Relaxed structures: Sr2Ir2InSi

One point defect at a time was put into Sr2Ir2InSi: Sr vacancy (9-fold site); Ir-on-In antisite. The perfect cell has 24 atoms. Its lattice was held, and the atoms relaxed.

A neutral Sr vacancy (9-fold site) in Sr2Ir2InSi (P4mm), 24-atom cell, relaxed in r2SCAN:
{"group": "I4mm", "cell": {"a": 8.695, "c": 15.462}, "sites": [["In", "8c", 0.2369, 0.2369, 0.5064], ["Ir", "8d", 0, 0.2494, 0.395], ["Ir", "8d", 0, 0.2524, 0.9034], ["Si", "2a", 0, 0, 0.3301], ["Si", "2a", 0, 0, 0.8445], ["Si", "4b", 0, 0.5, 0.333], ["Sr", "2a", 0, 0, 0.0618], ["Sr", "4b", 0, 0.5, 0.0626], ["Sr", "8c", 0.2425, 0.2425, 0.7501]]}

A neutral Sr vacancy (9-fold site) in Sr2Ir2InSi (P4mm), 24-atom cell, relaxed in PBEsol:
{"group": "I4mm", "cell": {"a": 8.617, "c": 15.279}, "sites": [["In", "8c", 0.2362, 0.2362, 0.5082], ["Ir", "8d", 0, 0.2488, 0.3945], ["Ir", "8d", 0, 0.2528, 0.904], ["Si", "2a", 0, 0, 0.3266], ["Si", "2a", 0, 0, 0.8434], ["Si", "4b", 0, 0.5, 0.331], ["Sr", "2a", 0, 0, 0.0632], ["Sr", "4b", 0, 0.5, 0.064], ["Sr", "8c", 0.242, 0.242, 0.7492]]}

A neutral Sr vacancy (9-fold site) in Sr2Ir2InSi (P4mm), 24-atom cell, relaxed in r2SCAN+SOC:
{"group": "I4mm", "cell": {"a": 8.688, "c": 15.484}, "sites": [["In", "8c", 0.237, 0.237, 0.5066], ["Ir", "8d", 0, 0.2493, 0.3951], ["Ir", "8d", 0, 0.2525, 0.9034], ["Si", "2a", 0, 0, 0.3299], ["Si", "2a", 0, 0, 0.8443], ["Si", "4b", 0, 0.5, 0.3328], ["Sr", "2a", 0, 0, 0.0616], ["Sr", "4b", 0, 0.5, 0.0626], ["Sr", "8c", 0.2425, 0.2425, 0.75]]}

A neutral Ir-on-In antisite in Sr2Ir2InSi (P4mm), 24-atom cell, relaxed in r2SCAN:
{"group": "I4mm", "cell": {"a": 8.695, "c": 15.462}, "sites": [["In", "2a", 0, 0, 0.7607], ["In", "4b", 0, 0.5, 0.2469], ["Ir", "2a", 0, 0, 0.2717], ["Ir", "8d", 0, 0.2365, 0.1496], ["Ir", "8d", 0, 0.2427, 0.6492], ["Si", "8c", 0.2498, 0.2498, 0.0844], ["Sr", "2a", 0, 0, 0.4917], ["Sr", "2a", 0, 0, 0.9989], ["Sr", "4b", 0, 0.5, 0.0057], ["Sr", "8c", 0.2347, 0.2347, 0.3131]]}

A neutral Ir-on-In antisite in Sr2Ir2InSi (P4mm), 24-atom cell, relaxed in PBEsol:
{"group": "I4mm", "cell": {"a": 8.617, "c": 15.279}, "sites": [["In", "2a", 0, 0, 0.7624], ["In", "4b", 0, 0.5, 0.2494], ["Ir", "2a", 0, 0, 0.2696], ["Ir", "8d", 0, 0.2366, 0.1505], ["Ir", "8d", 0, 0.243, 0.6489], ["Si", "8c", 0.2497, 0.2497, 0.0818], ["Sr", "2a", 0, 0, 0.4911], ["Sr", "2a", 0, 0, 0.9981], ["Sr", "4b", 0, 0.5, 0.0044], ["Sr", "8c", 0.2355, 0.2355, 0.315]]}

A neutral Ir-on-In antisite in Sr2Ir2InSi (P4mm), 24-atom cell, relaxed in r2SCAN+SOC:
{"group": "I4mm", "cell": {"a": 8.688, "c": 15.484}, "sites": [["In", "2a", 0, 0, 0.7612], ["In", "4b", 0, 0.5, 0.2473], ["Ir", "2a", 0, 0, 0.2694], ["Ir", "8d", 0, 0.2365, 0.1501], ["Ir", "8d", 0, 0.2422, 0.6492], ["Si", "8c", 0.2498, 0.2498, 0.084], ["Sr", "2a", 0, 0, 0.4912], ["Sr", "2a", 0, 0, 0.999], ["Sr", "4b", 0, 0.5, 0.0055], ["Sr", "8c", 0.2358, 0.2358, 0.3135]]}
